Relaxed structures: SrNi4P2

Films of SrNi4P2 with (001) faces were cut to different thicknesses. Each has the bulk's composition, and bare surfaces. Indices refer to the conventional cell of the ordered crystal (P42/mnm). The in-plane lattice was held at the bulk's, and all atoms relaxed.

SrNi4P2 (P42/mnm), relaxed in PBEsol:
{"group": "P4_2/mnm", "cell": {"a": 7.265, "c": 3.499}, "sites": [["Ni", "8i", 0.084, 0.3389, 0.5], ["P", "4f", 0.2245, 0.7755, 0.5], ["Sr", "2a", 0, 0, 0]]}

SrNi4P2 (P42/mnm), relaxed in r2SCAN+rVV10:
{"group": "P4_2/mnm", "cell": {"a": 7.319, "c": 3.492}, "sites": [["Ni", "8i", 0.0836, 0.3391, 0.5], ["P", "4f", 0.2251, 0.7749, 0.5], ["Sr", "2a", 0, 0, 0]]}

The (001) surface of SrNi4P2 (P42/mnm), 3.5 Å film, relaxed in r2SCAN:
14
Lattice="7.3493 0 0 0 7.3493 0 0 0 14.7493" pbc="T T F"
Sr 0 0 5.85
P 2.289 2.289 6.544
P 5.06 5.06 6.544
Ni 4.198 1.433 6.911
Ni 5.916 3.152 6.911
Ni 1.433 4.198 6.911
Ni 3.152 5.916 6.911
Ni 2.241 0.523 7.838
Ni 0.523 2.241 7.838
Ni 6.826 5.108 7.838
Ni 5.108 6.826 7.838
P 5.964 1.386 8.205
P 1.386 5.964 8.205
Sr 3.675 3.675 8.9

The (001) surface of SrNi4P2 (P42/mnm), 3.5 Å film, relaxed in PBEsol:
14
Lattice="7.2645 0 0 0 7.2645 0 0 0 14.7493" pbc="T T F"
Sr 0 0 5.886
P 2.267 2.267 6.519
P 4.997 4.997 6.519
Ni 4.167 1.402 6.88
Ni 5.863 3.097 6.88
Ni 1.402 4.167 6.88
Ni 3.097 5.863 6.88
Ni 2.231 0.535 7.869
Ni 0.535 2.231 7.869
Ni 6.729 5.034 7.869
Ni 5.034 6.729 7.869
P 5.9 1.365 8.231
P 1.365 5.9 8.231
Sr 3.632 3.632 8.863

The (001) surface of SrNi4P2 (P42/mnm), 3.5 Å film, relaxed in r2SCAN+rVV10:
14
Lattice="7.3198 0 0 0 7.3198 0 0 0 14.7493" pbc="T T F"
Sr 0 0 5.852
P 2.281 2.281 6.535
P 5.039 5.039 6.535
Ni 4.187 1.422 6.901
Ni 5.897 3.133 6.901
Ni 1.422 4.187 6.901
Ni 3.133 5.897 6.901
Ni 2.237 0.527 7.848
Ni 0.527 2.237 7.848
Ni 6.793 5.082 7.848
Ni 5.082 6.793 7.848
P 5.94 1.379 8.214
P 1.379 5.94 8.214
Sr 3.66 3.66 8.898

The (001) surface of SrNi4P2 (P42/mnm), 5.2 Å film, relaxed in r2SCAN:
21
Lattice="7.3493 0 0 0 7.3493 0 0 0 16.4987" pbc="T T F"
Sr 0 0 5.94
P 2.034 2.034 6.5
P 5.315 5.315 6.5
Ni 4.083 1.211 6.908
Ni 6.139 3.266 6.908
Ni 1.211 4.083 6.908
Ni 3.266 6.139 6.908
Ni 2.219 0.526 8.249
P 5.809 1.54 8.249
Ni 0.526 2.219 8.249
Sr 3.675 3.675 8.249
Ni 6.823 5.13 8.249
P 1.54 5.809 8.249
Ni 5.13 6.823 8.249
Ni 4.083 1.211 9.591
Ni 6.139 3.266 9.591
Ni 1.211 4.083 9.591
Ni 3.266 6.139 9.591
P 2.034 2.034 9.999
P 5.315 5.315 9.999
Sr 0 0 10.558

The (001) surface of SrNi4P2 (P42/mnm), 5.2 Å film, relaxed in PBEsol:
21
Lattice="7.2645 0 0 0 7.2645 0 0 0 16.4987" pbc="T T F"
Sr 0 0 5.975
P 2.023 2.023 6.502
P 5.241 5.241 6.502
Ni 4.081 1.206 6.844
Ni 6.058 3.183 6.844
Ni 1.206 4.081 6.844
Ni 3.183 6.058 6.844
Ni 2.24 0.546 8.249
P 5.752 1.513 8.249
Ni 0.546 2.24 8.249
Sr 3.632 3.632 8.249
Ni 6.719 5.025 8.249
P 1.513 5.752 8.249
Ni 5.025 6.719 8.249
Ni 4.081 1.206 9.654
Ni 6.058 3.183 9.654
Ni 1.206 4.081 9.654
Ni 3.183 6.058 9.654
P 2.023 2.023 9.997
P 5.241 5.241 9.997
Sr 0 0 10.524

The (001) surface of SrNi4P2 (P42/mnm), 5.2 Å film, relaxed in r2SCAN+rVV10:
21
Lattice="7.3198 0 0 0 7.3198 0 0 0 16.4987" pbc="T T F"
Sr 0 0 5.939
P 2.032 2.032 6.495
P 5.288 5.288 6.495
Ni 4.081 1.207 6.894
Ni 6.112 3.239 6.894
Ni 1.207 4.081 6.894
Ni 3.239 6.112 6.894
Ni 2.222 0.533 8.249
P 5.793 1.527 8.249
Ni 0.533 2.222 8.249
Sr 3.66 3.66 8.249
Ni 6.787 5.097 8.249
P 1.527 5.793 8.249
Ni 5.097 6.787 8.249
Ni 4.081 1.207 9.604
Ni 6.112 3.239 9.604
Ni 1.207 4.081 9.604
Ni 3.239 6.112 9.604
P 2.032 2.032 10.004
P 5.288 5.288 10.004
Sr 0 0 10.56

The (001) surface of SrNi4P2 (P42/mnm), 7.0 Å film, relaxed in r2SCAN:
28
Lattice="7.3493 0 0 0 7.3493 0 0 0 18.248" pbc="T T F"
Sr 0 0 5.944
P 2.022 2.022 6.528
P 5.328 5.328 6.528
Ni 4.097 1.171 6.798
Ni 6.178 3.253 6.798
Ni 1.171 4.097 6.798
Ni 3.253 6.178 6.798
P 5.75 1.599 8.127
P 1.599 5.75 8.127
Sr 3.675 3.675 8.218
Ni 2.377 0.58 8.347
Ni 0.58 2.377 8.347
Ni 6.769 4.973 8.347
Ni 4.973 6.769 8.347
Ni 4.255 1.298 9.901
Ni 6.051 3.094 9.901
Ni 1.298 4.255 9.901
Ni 3.094 6.051 9.901
Sr 0 0 10.03
P 2.075 2.075 10.121
P 5.274 5.274 10.121
Ni 2.503 0.422 11.45
Ni 0.422 2.503 11.45
Ni 6.927 4.846 11.45
Ni 4.846 6.927 11.45
P 5.696 1.653 11.72
P 1.653 5.696 11.72
Sr 3.675 3.675 12.304

The (001) surface of SrNi4P2 (P42/mnm), 7.0 Å film, relaxed in PBEsol:
28
Lattice="7.2645 0 0 0 7.2645 0 0 0 18.248" pbc="T T F"
Sr 0 0 5.97
P 2.006 2.006 6.522
P 5.259 5.259 6.522
Ni 4.082 1.172 6.754
Ni 6.092 3.182 6.754
Ni 1.172 4.082 6.754
Ni 3.182 6.092 6.754
P 5.69 1.575 8.148
P 1.575 5.69 8.148
Sr 3.632 3.632 8.227
Ni 2.368 0.584 8.333
Ni 0.584 2.368 8.333
Ni 6.681 4.896 8.333
Ni 4.896 6.681 8.333
Ni 4.216 1.264 9.915
Ni 6.001 3.048 9.915
Ni 1.264 4.216 9.915
Ni 3.048 6.001 9.915
Sr 0 0 10.021
P 2.057 2.057 10.1
P 5.207 5.207 10.1
Ni 2.46 0.45 11.494
Ni 0.45 2.46 11.494
Ni 6.814 4.804 11.494
Ni 4.804 6.814 11.494
P 5.638 1.626 11.726
P 1.626 5.638 11.726
Sr 3.632 3.632 12.278

The (001) surface of SrNi4P2 (P42/mnm), 7.0 Å film, relaxed in r2SCAN+rVV10:
28
Lattice="7.3198 0 0 0 7.3198 0 0 0 18.248" pbc="T T F"
Sr 0 0 5.94
P 2.018 2.018 6.524
P 5.302 5.302 6.524
Ni 4.091 1.17 6.786
Ni 6.149 3.229 6.786
Ni 1.17 4.091 6.786
Ni 3.229 6.149 6.786
P 5.731 1.589 8.131
P 1.589 5.731 8.131
Sr 3.66 3.66 8.223
Ni 2.375 0.581 8.344
Ni 0.581 2.375 8.344
Ni 6.739 4.945 8.344
Ni 4.945 6.739 8.344
Ni 4.241 1.285 9.904
Ni 6.035 3.079 9.904
Ni 1.285 4.241 9.904
Ni 3.079 6.035 9.904
Sr 0 0 10.025
P 2.071 2.071 10.117
P 5.249 5.249 10.117
Ni 2.489 0.431 11.462
Ni 0.431 2.489 11.462
Ni 6.889 4.83 11.462
Ni 4.83 6.889 11.462
P 5.678 1.642 11.724
P 1.642 5.678 11.724
Sr 3.66 3.66 12.308

The (001) surface of SrNi4P2 (P42/mnm), 8.7 Å film, relaxed in r2SCAN:
35
Lattice="7.3493 0 0 0 7.3493 0 0 0 19.9974" pbc="T T F"
Sr 0 0 5.939
P 2.03 2.03 6.516
P 5.319 5.319 6.516
Ni 4.13 1.207 6.779
Ni 6.142 3.219 6.779
Ni 1.207 4.13 6.779
Ni 3.219 6.142 6.779
P 5.744 1.605 8.172
P 1.605 5.744 8.172
Ni 2.372 0.572 8.279
Ni 0.572 2.372 8.279
Sr 3.675 3.675 8.255
Ni 6.778 4.977 8.279
Ni 4.977 6.778 8.279
Sr 0 0 9.999
Ni 4.286 1.16 9.999
P 2.007 2.007 9.999
Ni 6.189 3.064 9.999
Ni 1.16 4.286 9.999
P 5.343 5.343 9.999
Ni 3.064 6.189 9.999
Ni 2.372 0.572 11.718
Ni 0.572 2.372 11.718
Sr 3.675 3.675 11.743
Ni 6.778 4.977 11.718
Ni 4.977 6.778 11.718
P 5.744 1.605 11.825
P 1.605 5.744 11.825
Ni 4.13 1.207 13.219
Ni 6.142 3.219 13.219
Ni 1.207 4.13 13.219
Ni 3.219 6.142 13.219
P 2.03 2.03 13.481
P 5.319 5.319 13.481
Sr 0 0 14.058

The (001) surface of SrNi4P2 (P42/mnm), 8.7 Å film, relaxed in PBEsol:
35
Lattice="7.2645 0 0 0 7.2645 0 0 0 19.9974" pbc="T T F"
Sr 0 0 5.972
P 2.015 2.015 6.518
P 5.249 5.249 6.518
Ni 4.108 1.205 6.742
Ni 6.059 3.156 6.742
Ni 1.205 4.108 6.742
Ni 3.156 6.059 6.742
P 5.683 1.581 8.189
P 1.581 5.683 8.189
Ni 2.363 0.574 8.276
Ni 0.574 2.363 8.276
Sr 3.632 3.632 8.263
Ni 6.69 4.901 8.276
Ni 4.901 6.69 8.276
Sr 0 0 9.999
Ni 4.238 1.154 9.999
P 1.99 1.99 9.999
Ni 6.111 3.026 9.999
Ni 1.154 4.238 9.999
P 5.275 5.275 9.999
Ni 3.026 6.111 9.999
Ni 2.363 0.574 11.721
Ni 0.574 2.363 11.721
Sr 3.632 3.632 11.734
Ni 6.69 4.901 11.721
Ni 4.901 6.69 11.721
P 5.683 1.581 11.808
P 1.581 5.683 11.808
Ni 4.108 1.205 13.256
Ni 6.059 3.156 13.256
Ni 1.205 4.108 13.256
Ni 3.156 6.059 13.256
P 2.015 2.015 13.479
P 5.249 5.249 13.479
Sr 0 0 14.025

The (001) surface of SrNi4P2 (P42/mnm), 8.7 Å film, relaxed in r2SCAN+rVV10:
35
Lattice="7.3198 0 0 0 7.3198 0 0 0 19.9974" pbc="T T F"
Sr 0 0 5.942
P 2.026 2.026 6.517
P 5.293 5.293 6.517
Ni 4.121 1.205 6.771
Ni 6.115 3.199 6.771
Ni 1.205 4.121 6.771
Ni 3.199 6.115 6.771
P 5.724 1.596 8.177
P 1.596 5.724 8.177
Ni 2.368 0.571 8.281
Ni 0.571 2.368 8.281
Sr 3.66 3.66 8.261
Ni 6.749 4.952 8.281
Ni 4.952 6.749 8.281
Sr 0 0 9.999
Ni 4.269 1.155 9.999
P 2.001 2.001 9.999
Ni 6.164 3.051 9.999
Ni 1.155 4.269 9.999
P 5.319 5.319 9.999
Ni 3.051 6.164 9.999
Ni 2.368 0.571 11.717
Ni 0.571 2.368 11.717
Sr 3.66 3.66 11.736
Ni 6.749 4.952 11.717
Ni 4.952 6.749 11.717
P 5.724 1.596 11.82
P 1.596 5.724 11.82
Ni 4.121 1.205 13.226
Ni 6.115 3.199 13.226
Ni 1.205 4.121 13.226
Ni 3.199 6.115 13.226
P 2.026 2.026 13.481
P 5.293 5.293 13.481
Sr 0 0 14.056
